Crystal record: Ca2Pb3As3O12Br (P63/m)

This crystal was built from Ca2Pb3As3O12Cl (P63/m) by replacing Cl by Br.

Method
We optimised the atoms and lattice with plane-wave PBEsol in our DFT code, keeping the symmetry. We then ran G0W0@r2SCAN (VASP) on the result. For comparison we relaxed it with the machine-learned potential MACE-MPA-0.

Computing times, on virtual CPUs of a shared AMD EPYC server
Method | k-points | One run
PBEsol (our DFT code) | 2×2×3 | 44 s on 2 CPUs
r2SCAN (our DFT code) | 2×2×3 | 28 s on 2 CPUs
HSE06 (our DFT code) | 2×2×2 | 51 s on 4 CPUs
HISS (our DFT code) | 2×2×2 | 55 s on 4 CPUs
G0W0@r2SCAN (VASP) | 2×2×3 | not given
MACE-MPA-0 | n/a | under 1 s on 1 CPU
One run is the wall time to compute the 42-atom cell from scratch, at fixed geometry with those k-points, plus any analysis of its bands, orbitals and charges, which differs between methods. Semilocal runs correct the energies, forces and stresses of HSE06 (our DFT code) and HISS (our DFT code) for a coarse k-mesh, and a single run's time leaves them out.

The G0W0@r2SCAN gap is rough, as its basis and k-mesh aren't fully converged. Spin-orbit coupling is left out of the properties listed below, though the crystal holds Pb. The formation energy's elemental references include the Br2 molecule.

Structure
data_Ca2Pb3As3O12Br
_symmetry_space_group_name_H-M 'P63/m'
_symmetry_Int_Tables_number 176
_cell_length_a 10.284
_cell_length_b 10.284
_cell_length_c 7.095
_cell_angle_alpha 90
_cell_angle_beta 90
_cell_angle_gamma 120
loop_
_atom_site_label
_atom_site_fract_x
_atom_site_fract_y
_atom_site_fract_z
O1 0.3657 0.2765 0.0587
O2 0.533 0.149 0.25
O3 0.152 0.6267 0.25
Br1 0 0 0
Ca1 0.3333 0.6667 0.0067
As1 0.6078 0.0313 0.25
Pb1 0.267 0.028 0.25

Properties
Method | Band gap (eV) | Formation energy (eV/atom) | Volume per atom (Å³) | Bulk modulus (GPa)
PBEsol | 3.23 | −1.767 | 15.47 | 64
G0W0@r2SCAN | 5.00 | n/a | n/a | n/a
MACE-MPA-0 | n/a | −1.874 | 16.27 | 58

In PBEsol the gap is indirect; the valence edge is mainly O p and Pb s.

Stability
At 0 K, PBEsol finds no imaginary vibration at the zone centre, though r2SCAN in our DFT code finds a vibration that is very soft or unstable.